Relaxed structures: Cr2Ti3CN4

In Cr2Ti3CN4, one Ti atom in 12 (site 3 of 3) was replaced by V or Sn. All runs used one cell of 40 atoms, in which the atoms and the lattice relaxed.

Cr2Ti3CN4 (R3m), spin-polarized, relaxed in r2SCAN:
{"group": "R3m", "cell": {"a": 2.999, "c": 36.083}, "sites": [["C", "3a", 0, 0, 0.4989], ["Cr", "3a", 0, 0, 0.5996], ["Cr", "3a", 0, 0, 0.8022], ["N", "3a", 0, 0, 0.099], ["N", "3a", 0, 0, 0.2992], ["N", "3a", 0, 0, 0.6998], ["N", "3a", 0, 0, 0.9015], ["Ti", "3a", 0, 0, 0.1993], ["Ti", "3a", 0, 0, 0.4009], ["Ti", "3a", 0, 0, 0.9996]]}

Cr2Ti3CN4 (R3m), spin-polarized, relaxed in PBEsol:
{"group": "R3m", "cell": {"a": 2.97, "c": 35.356}, "sites": [["C", "3a", 0, 0, 0.5017], ["Cr", "3a", 0, 0, 0.1979], ["Cr", "3a", 0, 0, 0.3999], ["N", "3a", 0, 0, 0.0983], ["N", "3a", 0, 0, 0.3003], ["N", "3a", 0, 0, 0.7019], ["N", "3a", 0, 0, 0.8998], ["Ti", "3a", 0, 0, 0.0015], ["Ti", "3a", 0, 0, 0.5987], ["Ti", "3a", 0, 0, 0.8001]]}

V substituting for Ti (site 3 of 3) in Cr2Ti3CN4 (R3m), 1 in 12, spin-polarized, relaxed in r2SCAN (doubtful):
{"group": "R3m", "cell": {"a": 5.989, "c": 36.039}, "sites": [["C", "3a", 0, 0, 0.501], ["C", "9b", 0.0004, 0.5002, 0.501], ["Cr", "3a", 0, 0, 0.197], ["Cr", "3a", 0, 0, 0.4009], ["Cr", "9b", 0.0014, 0.5007, 0.4008], ["Cr", "9b", 0.1676, 0.3352, 0.5308], ["N", "3a", 0, 0, 0.0986], ["N", "3a", 0, 0, 0.3002], ["N", "3a", 0, 0, 0.701], ["N", "3a", 0, 0, 0.9007], ["N", "9b", 0.0001, 0.5, 0.0985], ["N", "9b", 0.1667, 0.3334, 0.6335], ["N", "9b", 0.1667, 0.3334, 0.2344], ["N", "9b", 0.1668, 0.3337, 0.0342], ["Ti", "3a", 0, 0, 0.0007], ["Ti", "3a", 0, 0, 0.5988], ["Ti", "9b", 0.0001, 0.5001, 0.599], ["Ti", "9b", 0.1667, 0.3335, 0.1338], ["Ti", "9b", 0.1668, 0.3337, 0.3338], ["V", "3a", 0, 0, 0.8014]]}

V substituting for Ti (site 3 of 3) in Cr2Ti3CN4 (R3m), 1 in 12, spin-polarized, relaxed in PBEsol:
{"group": "R3m", "cell": {"a": 5.929, "c": 35.304}, "sites": [["C", "3a", 0, 0, 0.5015], ["C", "9b", 0.0018, 0.5009, 0.5014], ["Cr", "3a", 0, 0, 0.1964], ["Cr", "3a", 0, 0, 0.3998], ["Cr", "9b", 0.0007, 0.5004, 0.4001], ["Cr", "9b", 0.1676, 0.3353, 0.5308], ["N", "3a", 0, 0, 0.0983], ["N", "3a", 0, 0, 0.3002], ["N", "3a", 0, 0, 0.702], ["N", "3a", 0, 0, 0.8995], ["N", "9b", 0.0001, 0.5, 0.8995], ["N", "9b", 0.1668, 0.3337, 0.6335], ["N", "9b", 0.1671, 0.3341, 0.0355], ["N", "9b", 0.1689, 0.3378, 0.4322], ["Ti", "3a", 0, 0, 0.0015], ["Ti", "3a", 0, 0, 0.5987], ["Ti", "9b", 0.0001, 0.5, 0.0015], ["Ti", "9b", 0.1667, 0.3334, 0.932], ["Ti", "9b", 0.1675, 0.335, 0.133], ["V", "3a", 0, 0, 0.8031]]}

Sn substituting for Ti (site 3 of 3) in Cr2Ti3CN4 (R3m), 1 in 12, spin-polarized, relaxed in r2SCAN:
{"group": "R3m", "cell": {"a": 6.026, "c": 36.352}, "sites": [["C", "3a", 0, 0, 0.5013], ["C", "9b", 0.1698, 0.3397, 0.8354], ["Cr", "3a", 0, 0, 0.2001], ["Cr", "3a", 0, 0, 0.3987], ["Cr", "9b", 0.0052, 0.5026, 0.1991], ["Cr", "9b", 0.1683, 0.3366, 0.7323], ["N", "3a", 0, 0, 0.0984], ["N", "3a", 0, 0, 0.3001], ["N", "3a", 0, 0, 0.7003], ["N", "3a", 0, 0, 0.9014], ["N", "9b", 0.0001, 0.5, 0.3001], ["N", "9b", 0.0002, 0.5001, 0.7003], ["N", "9b", 0.0006, 0.5003, 0.9013], ["N", "9b", 0.0029, 0.5014, 0.0971], ["Sn", "3a", 0, 0, 0.8004], ["Ti", "3a", 0, 0, 0.6001], ["Ti", "3a", 0, 0, 0.9995], ["Ti", "9b", 0, 0.5, 0.9999], ["Ti", "9b", 0.001, 0.5005, 0.5995], ["Ti", "9b", 0.0029, 0.5014, 0.8013]]}

Sn substituting for Ti (site 3 of 3) in Cr2Ti3CN4 (R3m), 1 in 12, spin-polarized, relaxed in PBEsol:
{"group": "R3m", "cell": {"a": 5.953, "c": 35.594}, "sites": [["C", "3a", 0, 0, 0.5001], ["C", "9b", 0.005, 0.5025, 0.4963], ["Cr", "3a", 0, 0, 0.6027], ["Cr", "3a", 0, 0, 0.8025], ["Cr", "9b", 0.0047, 0.5024, 0.6029], ["Cr", "9b", 0.1862, 0.3724, 0.1316], ["N", "3a", 0, 0, 0.1015], ["N", "3a", 0, 0, 0.2983], ["N", "3a", 0, 0, 0.6999], ["N", "3a", 0, 0, 0.9011], ["N", "9b", 0.0017, 0.5008, 0.2987], ["N", "9b", 0.0019, 0.5009, 0.6999], ["N", "9b", 0.1683, 0.3367, 0.2363], ["N", "9b", 0.1692, 0.3384, 0.4331], ["Sn", "3a", 0, 0, 0.1985], ["Ti", "3a", 0, 0, 0.4023], ["Ti", "3a", 0, 0, 0.9979], ["Ti", "9b", 0.0003, 0.5001, 0.9986], ["Ti", "9b", 0.1667, 0.3335, 0.7343], ["Ti", "9b", 0.1679, 0.3357, 0.5333]]}
